Relaxed structures: NaAgGa2S4

One point defect at a time was put into NaAgGa2S4: Ga vacancy (site 2 of 2); S-on-Ag antisite. The perfect cell has 32 atoms. Its lattice was held, and the atoms relaxed.

NaAgGa2S4 (I-4), relaxed in PBEsol (VASP):
{"group": "I-4", "cell": {"a": 5.907, "c": 10.001}, "sites": [["Ag", "2d", 0, 0.5, 0.75], ["Ga", "2b", 0, 0, 0.5], ["Ga", "2c", 0, 0.5, 0.25], ["Na", "2a", 0, 0, 0], ["S", "8g", 0.2042, 0.2397, 0.3695]]}

A neutral Ga vacancy (site 2 of 2) in NaAgGa2S4 (I-4), 32-atom cell, spin-polarized, relaxed in r2SCAN (VASP):
{"group": "I-4", "cell": {"a": 8.461, "c": 19.827}, "sites": [["Ag", "4e", 0, 0, 0.2626], ["Ag", "4f", 0, 0.5, 0.0031], ["Ga", "2a", 0, 0, 0], ["Ga", "2b", 0, 0, 0.5], ["Ga", "2c", 0, 0.5, 0.25], ["Ga", "8g", 0.2402, 0.7507, 0.3728], ["Na", "8g", 0.2225, 0.2742, 0.8592], ["S", "8g", 0.0121, 0.7722, 0.4358], ["S", "8g", 0.0207, 0.2707, 0.1893], ["S", "8g", 0.0376, 0.7692, 0.9397], ["S", "8g", 0.0543, 0.2688, 0.703]]}

A neutral Ga vacancy (site 2 of 2) in NaAgGa2S4 (I-4), 32-atom cell, spin-polarized, relaxed in PBEsol (VASP) (doubtful):
{"group": "I-4", "cell": {"a": 8.354, "c": 20.003}, "sites": [["Ag", "4e", 0, 0, 0.2677], ["Ag", "4f", 0, 0.5, 0.0025], ["Ga", "2a", 0, 0, 0], ["Ga", "2b", 0, 0, 0.5], ["Ga", "2c", 0, 0.5, 0.25], ["Ga", "8g", 0.2403, 0.7515, 0.3718], ["Na", "8g", 0.2234, 0.2759, 0.8597], ["S", "8g", 0.012, 0.7684, 0.4365], ["S", "8g", 0.0199, 0.2659, 0.1912], ["S", "8g", 0.0375, 0.7659, 0.9405], ["S", "8g", 0.0553, 0.2719, 0.7049]]}

A neutral S-on-Ag antisite in NaAgGa2S4 (I-4), 32-atom cell, spin-polarized, relaxed in r2SCAN (VASP):
32
Lattice="5.9826 -5.9826 0 -5.9826 -5.9826 0 0 5.9826 -9.9133" pbc="T T T"
Ga -3.068 -2.931 -9.882
Na 0.034 -5.956 -9.833
Na -0.111 0.015 -9.839
S -1.552 1.952 -8.758
S -1.606 -4.173 -8.636
S 1.464 -1.761 -8.63
S -4.442 -1.758 -8.517
Ga 0.076 -3.16 -7.488
Ga -0.082 3.053 -7.465
Ag 2.998 -0.011 -7.415
S -2.011 -0.503 -7.332
S 1.228 -4.687 -6.369
S 1.076 1.393 -6.316
S 4.713 -1.466 -6.17
S -1.023 -1.682 -6.006
Na 2.839 -3.011 -5.066
Ga -0.038 -5.938 -4.99
Na -3.198 -3.006 -4.996
Ga 0.016 0.112 -4.8
S 1.393 -7.122 -3.663
S -1.508 -4.718 -3.728
S 4.436 -4.702 -3.696
S 1.428 -1.172 -3.611
Ag -0.06 -8.925 -2.484
Ga -2.99 -5.928 -2.462
Ga 2.915 -5.907 -2.464
Ag -0.093 -2.979 -2.424
S -1.842 -7.5 -1.28
S -4.229 -4.381 -1.307
S -1.834 -1.421 -1.277
S 1.709 -4.404 -1.234
Ga 2.924 -8.868 -0.046

A neutral S-on-Ag antisite in NaAgGa2S4 (I-4), 32-atom cell, spin-polarized, relaxed in PBEsol (VASP):
32
Lattice="5.9075 -5.9075 0 -5.9075 -5.9075 0 0 5.9075 -10.0013" pbc="T T T"
Ga -3.024 -2.889 -9.953
Na -5.838 -0.027 -9.918
Na -0.073 -0.022 -9.927
S -1.501 1.92 -8.867
S -1.575 -4.163 -8.729
S 1.486 -1.728 -8.655
S -4.311 -1.712 -8.504
Ga 0.082 -3.144 -7.545
S -1.929 -0.426 -7.454
Ag 2.981 0.015 -7.475
Ga -0.078 3.02 -7.519
S 1.238 -4.695 -6.454
S 1.072 1.343 -6.395
S 4.615 -1.447 -6.221
S -1.037 -1.671 -6.09
Na 2.745 -2.973 -5.11
Ga -0.053 -5.861 -5.028
Na -3.211 -2.942 -5.046
Ga 0 0.096 -4.86
S -1.495 -4.613 -3.765
S 4.375 -4.613 -3.737
S 1.329 -7.038 -3.648
S 1.382 -1.168 -3.615
Ag -0.081 -8.837 -2.508
Ga -2.953 -5.839 -2.483
Ga 2.873 -5.815 -2.479
Ag -0.098 -2.939 -2.464
S -1.803 -7.415 -1.301
S -4.207 -4.307 -1.322
S -1.793 -1.411 -1.309
S 1.658 -4.314 -1.249
Ga 2.883 -8.746 -0.048
